Relaxed structures: Ba2SnTe3

Hydrostatic pressure was applied to Ba2SnTe3. The atoms and the lattice relaxed at each pressure.

Ba2SnTe3 (C2/c), relaxed in LDA (VASP):
{"group": "C2/c", "cell": {"a": 14.987, "b": 6.783, "c": 9.425, "beta": 108.33}, "sites": [["Ba", "8f", 0.1692, 0.001, 0.0845], ["Sn", "4e", 0, 0.4753, 0.25], ["Te", "4e", 0, 0.0359, 0.25], ["Te", "8f", 0.1548, 0.4993, 0.5775]]}

Ba2SnTe3 (C2/c), at 1.5 GPa, relaxed in HSE06 (VASP):
{"group": "C2/c", "cell": {"a": 15.108, "b": 6.83, "c": 9.517, "beta": 108.36}, "sites": [["Ba", "8f", 0.1692, 0.0008, 0.0845], ["Sn", "4e", 0, 0.4777, 0.25], ["Te", "4e", 0, 0.043, 0.25], ["Te", "8f", 0.1546, 0.4995, 0.5774]]}

Ba2SnTe3 (C2/c), at 1.5 GPa, relaxed in PBEsol (GPAW):
{"group": "C2/c", "cell": {"a": 14.945, "b": 6.752, "c": 9.389, "beta": 108.31}, "sites": [["Ba", "8f", 0.1697, 0.0009, 0.0848], ["Sn", "4e", 0, 0.4769, 0.25], ["Te", "4e", 0, 0.0343, 0.25], ["Te", "8f", 0.1535, 0.4993, 0.5769]]}

Ba2SnTe3 (C2/c), at 1.5 GPa, relaxed in r2SCAN (VASP):
{"group": "C2/c", "cell": {"a": 15.149, "b": 6.867, "c": 9.549, "beta": 108.37}, "sites": [["Ba", "8f", 0.1693, 0.0008, 0.0846], ["Sn", "4e", 0, 0.4748, 0.25], ["Te", "4e", 0, 0.043, 0.25], ["Te", "8f", 0.1548, 0.4994, 0.5775]]}

Ba2SnTe3 (C2/c), at 1.5 GPa, relaxed in LDA (SIESTA):
{"group": "C2/c", "cell": {"a": 14.797, "b": 6.666, "c": 9.321, "beta": 108.36}, "sites": [["Ba", "8f", 0.1693, 0.0013, 0.0846], ["Sn", "4e", 0, 0.4812, 0.25], ["Te", "4e", 0, 0.0251, 0.25], ["Te", "8f", 0.1548, 0.4988, 0.5775]]}

Ba2SnTe3 (C2/c), at 3 GPa, relaxed in HSE06 (VASP):
{"group": "C2/c", "cell": {"a": 14.949, "b": 6.731, "c": 9.395, "beta": 108.33}, "sites": [["Ba", "8f", 0.1694, 0.0006, 0.0847], ["Sn", "4e", 0, 0.4817, 0.25], ["Te", "4e", 0, 0.0389, 0.25], ["Te", "8f", 0.1542, 0.4996, 0.5772]]}

Ba2SnTe3 (C2/c), at 3 GPa, relaxed in PBEsol (GPAW):
{"group": "C2/c", "cell": {"a": 14.798, "b": 6.66, "c": 9.269, "beta": 108.25}, "sites": [["Ba", "8f", 0.17, 0.0008, 0.0849], ["Sn", "4e", 0, 0.4799, 0.25], ["Te", "4e", 0, 0.0291, 0.25], ["Te", "8f", 0.1532, 0.4993, 0.5767]]}

Ba2SnTe3 (C2/c), at 3 GPa, relaxed in r2SCAN (VASP):
{"group": "C2/c", "cell": {"a": 14.986, "b": 6.771, "c": 9.423, "beta": 108.33}, "sites": [["Ba", "8f", 0.1695, 0.0007, 0.0847], ["Sn", "4e", 0, 0.4781, 0.25], ["Te", "4e", 0, 0.039, 0.25], ["Te", "8f", 0.1543, 0.4995, 0.5772]]}

Ba2SnTe3 (C2/c), at 3 GPa, relaxed in LDA (SIESTA):
{"group": "C2/c", "cell": {"a": 14.674, "b": 6.589, "c": 9.214, "beta": 108.3}, "sites": [["Ba", "8f", 0.1695, 0.0014, 0.5847], ["Sn", "4e", 0, 0.4841, 0.75], ["Te", "4e", 0, 0.0206, 0.75], ["Te", "8f", 0.1546, 0.4987, 0.0774]]}

Ba2SnTe3 (C2/c), at 4.5 GPa, relaxed in HSE06 (VASP):
{"group": "C2/c", "cell": {"a": 14.814, "b": 6.649, "c": 9.283, "beta": 108.27}, "sites": [["Ba", "8f", 0.1697, 0.0004, 0.0848], ["Sn", "4e", 0, 0.4853, 0.25], ["Te", "4e", 0, 0.0352, 0.25], ["Te", "8f", 0.1539, 0.4997, 0.577]]}

Ba2SnTe3 (C2/c), at 4.5 GPa, relaxed in PBEsol (GPAW):
{"group": "C2/c", "cell": {"a": 14.678, "b": 6.582, "c": 9.159, "beta": 108.18}, "sites": [["Ba", "8f", 0.1703, 0.0008, 0.5851], ["Sn", "4e", 0, 0.4823, 0.75], ["Te", "4e", 0, 0.0238, 0.75], ["Te", "8f", 0.1529, 0.4993, 0.0765]]}

Ba2SnTe3 (C2/c), at 4.5 GPa, relaxed in r2SCAN (VASP):
{"group": "C2/c", "cell": {"a": 14.849, "b": 6.688, "c": 9.313, "beta": 108.28}, "sites": [["Ba", "8f", 0.1698, 0.0006, 0.0849], ["Sn", "4e", 0, 0.4807, 0.25], ["Te", "4e", 0, 0.0351, 0.25], ["Te", "8f", 0.1539, 0.4995, 0.577]]}

Ba2SnTe3 (C2/c), at 4.5 GPa, relaxed in LDA (VASP):
{"group": "C2/c", "cell": {"a": 14.588, "b": 6.528, "c": 9.077, "beta": 108.13}, "sites": [["Ba", "8f", 0.17, 0.0007, 0.0849], ["Sn", "4e", 0, 0.4843, 0.25], ["Te", "4e", 0, 0.0206, 0.25], ["Te", "8f", 0.1539, 0.4994, 0.577]]}
